Relaxed structures: ScIrO4

Films of ScIrO4 were cut with (001) or (010) faces. Each has the bulk's composition, and bare surfaces. Indices refer to the conventional cell of the ordered crystal (P21/c). The in-plane lattice was held at the bulk's, and all atoms relaxed.

The (001) surface of ScIrO4 (P21/c), 10.6 Å film, relaxed in r2SCAN:
36
Lattice="7.3878 0 0 0 5.1222 0 0 0 22.7569" pbc="T T F"
O 3.097 4.672 6.577
O 6.527 2.75 6.7
Sc 2.031 1.126 7.293
O 0.141 0.402 7.38
Ir 5.769 1.317 7.544
O 4.021 2.13 7.457
O 1.674 2.965 8.122
Ir 3.461 3.824 8.21
O 5.182 4.71 8.213
Sc 7.242 3.815 8.438
O 2.592 0.304 8.99
O 6.119 2.107 9.264
O 3.682 3.078 10.018
O 7.243 4.775 10.234
Sc 2.665 1.276 10.769
O 4.721 0.386 10.923
O 0.833 2.137 10.906
Ir 6.44 1.263 10.995
O 5.835 2.947 11.834
Ir 4.116 3.824 11.762
O 2.335 4.698 11.851
Sc 0.504 3.838 11.988
O 3.313 2.214 12.523
O 6.874 0.517 12.739
O 4.438 4.668 13.493
O 0.576 2.865 13.767
Sc 3.314 1.254 14.319
Ir 7.095 1.263 14.547
O 5.374 2.149 14.544
O 1.495 0.404 14.635
Ir 4.787 3.879 15.213
O 6.535 4.691 15.3
O 3.027 2.963 15.377
Sc 1.138 3.687 15.464
O 4.029 0.188 16.057
O 0.071 2.111 16.18

The (001) surface of ScIrO4 (P21/c), 10.6 Å film, relaxed in PBEsol:
36
Lattice="7.3669 0 0 0 5.099 0 0 0 22.7569" pbc="T T F"
O 3.084 4.652 6.577
O 6.501 2.767 6.737
Sc 2.032 1.112 7.296
O 0.138 0.403 7.372
O 4.006 2.107 7.469
Ir 5.758 1.31 7.564
O 1.669 2.948 8.133
Ir 3.449 3.805 8.216
O 5.156 4.69 8.218
Sc 7.224 3.8 8.44
O 2.573 0.294 8.996
O 6.111 2.102 9.294
O 3.689 3.055 10.018
O 7.214 4.752 10.235
Sc 2.662 1.272 10.77
O 4.702 0.385 10.9
O 0.839 2.126 10.917
Ir 6.421 1.262 10.997
Ir 4.105 3.811 11.76
O 2.321 4.675 11.84
O 5.824 2.935 11.856
Sc 0.498 3.821 11.986
O 3.313 2.202 12.522
O 6.837 0.505 12.739
O 4.415 4.651 13.463
O 0.586 2.843 13.76
Sc 3.302 1.25 14.317
Ir 7.077 1.255 14.541
O 5.37 2.141 14.539
O 1.491 0.399 14.624
Ir 4.768 3.86 15.193
O 6.521 4.657 15.288
O 3.021 2.952 15.385
Sc 1.127 3.662 15.46
O 4.025 0.217 16.02
O 0.076 2.102 16.179

The (001) surface of ScIrO4 (P21/c), 10.6 Å film, relaxed in r2SCAN+rVV10:
36
Lattice="7.3644 0 0 0 5.105 0 0 0 22.7569" pbc="T T F"
O 3.097 4.648 6.58
O 6.518 2.741 6.709
Sc 2.03 1.119 7.287
O 0.148 0.393 7.386
O 4.012 2.116 7.463
Ir 5.759 1.31 7.554
O 1.673 2.946 8.135
Ir 3.455 3.807 8.219
O 5.174 4.688 8.228
Sc 7.226 3.797 8.456
O 2.583 0.301 8.992
O 6.084 2.11 9.272
O 3.673 3.068 10.023
O 7.226 4.766 10.238
Sc 2.655 1.278 10.761
O 4.704 0.391 10.912
O 0.831 2.144 10.894
Ir 6.419 1.268 10.995
O 5.819 2.943 11.845
Ir 4.104 3.82 11.762
O 2.327 4.697 11.863
Sc 0.504 3.83 11.996
O 3.297 2.213 12.519
O 6.85 0.515 12.734
O 4.438 4.663 13.485
O 0.575 2.853 13.765
Sc 3.297 1.244 14.301
Ir 7.068 1.255 14.538
O 5.349 2.136 14.529
O 1.486 0.394 14.621
Ir 4.764 3.862 15.203
O 6.51 4.669 15.294
O 3.01 2.946 15.371
Sc 1.128 3.671 15.47
O 4.005 0.189 16.048
O 0.062 2.096 16.176

The (010) surface of ScIrO4 (P21/c), 7.6 Å film, relaxed in r2SCAN:
36
Lattice="7.175 -0.0084 0 -1.3168 7.2695 0 0 0 20.0816" pbc="T T F"
O 5.399 5.971 6.489
O 4.599 0.753 6.588
O 0.328 4.105 6.713
O 2.663 2.703 6.825
Sc 3.763 6.15 7.434
Ir 4.392 2.322 7.498
Ir 0.924 2.63 7.558
Sc -0.217 6.051 7.582
O 6.302 2.183 8.216
O 1.374 0.729 8.258
O 4.358 4.081 8.333
O 1.878 5.676 8.344
O 4.069 1.403 9.113
O 4.778 6.544 9.136
O 1.648 3.03 9.309
O -0.379 4.906 9.313
Sc 2.313 1.067 10.028
Ir 1.423 4.785 10.028
Sc 5.901 1.062 10.054
Ir 5.01 4.781 10.053
O 5.235 3.025 10.773
O 3.208 4.902 10.768
O 1.19 6.548 10.946
O 0.481 1.407 10.968
O 0.771 4.085 11.749
O 5.466 5.672 11.738
O 4.961 0.725 11.824
O 2.715 2.188 11.866
Ir 4.512 2.625 12.524
Sc 3.371 6.047 12.5
Ir 0.805 2.326 12.584
Sc 0.176 6.154 12.648
O 6.25 2.699 13.256
O 3.916 4.101 13.368
O 1.011 0.758 13.494
O 1.811 5.975 13.593

The (010) surface of ScIrO4 (P21/c), 7.6 Å film, relaxed in PBEsol:
36
Lattice="7.1471 0.0012 0 -1.3019 7.251 0 0 0 20.0816" pbc="T T F"
O 5.378 5.958 6.484
O 4.58 0.746 6.606
O 0.34 4.114 6.744
O 2.659 2.699 6.835
Sc 3.751 6.135 7.432
Ir 4.38 2.32 7.511
Ir 0.925 2.622 7.575
Sc -0.229 6.038 7.595
O 6.28 2.182 8.222
O 1.373 0.73 8.257
O 4.343 4.085 8.326
O 1.873 5.669 8.36
O 4.056 1.42 9.136
O 4.784 6.534 9.116
O 1.658 3.031 9.325
O -0.37 4.893 9.313
Sc 2.305 1.054 10.026
Ir 1.423 4.775 10.035
Ir 4.996 4.776 10.046
Sc 5.878 1.055 10.056
O 5.231 3.032 10.757
O 3.204 4.893 10.768
O 0.483 1.419 10.945
O 1.211 6.533 10.965
O 5.447 5.67 11.721
O 4.947 0.73 11.824
O 0.77 4.084 11.755
O 2.706 2.181 11.86
Ir 4.499 2.622 12.506
Sc 3.345 6.039 12.487
Ir 0.806 2.319 12.57
Sc 0.178 6.134 12.65
O 6.232 2.7 13.246
O 3.913 4.115 13.338
O 1.006 0.745 13.476
O 1.805 5.958 13.598

The (010) surface of ScIrO4 (P21/c), 7.6 Å film, relaxed in r2SCAN+rVV10:
36
Lattice="7.1435 0.0065 0 -1.2959 7.2495 0 0 0 20.0816" pbc="T T F"
O 5.377 5.962 6.478
O 4.582 0.762 6.585
O 0.322 4.103 6.72
O 2.656 2.714 6.825
Sc 3.745 6.14 7.43
Ir 4.381 2.327 7.499
Ir 0.923 2.632 7.562
Sc -0.224 6.044 7.593
O 6.279 2.196 8.226
O 1.372 0.734 8.262
O 4.346 4.082 8.333
O 1.877 5.67 8.35
O 4.062 1.401 9.11
O 4.79 6.534 9.117
O 1.656 3.018 9.312
O -0.362 4.885 9.315
Sc 2.317 1.06 10.03
Ir 1.432 4.771 10.033
Ir 5.004 4.774 10.049
Sc 5.889 1.063 10.051
O 5.227 3.021 10.77
O 3.21 4.889 10.766
O 0.49 1.398 10.972
O 1.219 6.531 10.964
O 0.774 4.079 11.749
O 5.449 5.674 11.732
O 4.943 0.737 11.82
O 2.707 2.192 11.855
Ir 4.495 2.635 12.519
Sc 3.348 6.048 12.489
Ir 0.809 2.324 12.583
Sc 0.174 6.137 12.652
O 6.228 2.718 13.257
O 3.894 4.107 13.362
O 1.01 0.759 13.497
O 1.805 5.958 13.604
